Crystal record: WVP2I2 (P-6m2)

This crystal was derived from WMoP2Cl2 (P-6m2; itself made from MoS2 by substitution) by replacing Cl by I, then replacing Mo by V.

Method
The geometry is from rev-vdW-DF2 (VASP, 500 eV cutoff) under symmetry constraints. Single-point runs followed with r2SCAN+rVV10 (VASP). Values from LDA (GPAW) follow a separate relaxation.

Computing times, on virtual CPUs of a shared server
Method | k-points | One run
rev-vdW-DF2 (VASP) | 13×13×3 | not given
LDA (GPAW) | 13×13×3 | 2.8 min on 2 CPUs
r2SCAN+rVV10 (VASP) | 13×13×3 | not given
One run is the wall time to compute the 6-atom cell from scratch, at fixed geometry with those k-points, plus any analysis of its bands, orbitals and charges, which differs between methods.

A machine-learned potential finds that this structure, once disturbed, distorts and gains at least 272 meV per atom. The density of states is a broadened average over interpolated bands, and can be 20% or more from the value at the Fermi level itself. The formation energy's elemental references include the I2 molecule and orthorhombic P.

Structure
Hexagonal, P-6m2 (No. 187), with a = 3.491 Å, c = 12.440 Å
P 2h (1/3, 2/3, 0.0947)
I 2i (2/3, 1/3, 0.3386)
V 1e (2/3, 1/3, 0)
W 1d (1/3, 2/3, 1/2)

Properties
Property | Method and value
Formation energy (eV/atom) | rev-vdW-DF2 gives 0.163
Volume per atom (Å³) | rev-vdW-DF2 gives 21.89, LDA gives 20.24
Density of states at E_F (states/eV per atom) | rev-vdW-DF2 gives 1.17, r2SCAN+rVV10 gives 1.00, LDA gives 1.02

It has no band gap in rev-vdW-DF2, and the states at the Fermi level are mainly W d and V d.

Stability
In rev-vdW-DF2 it is unstable against its elements.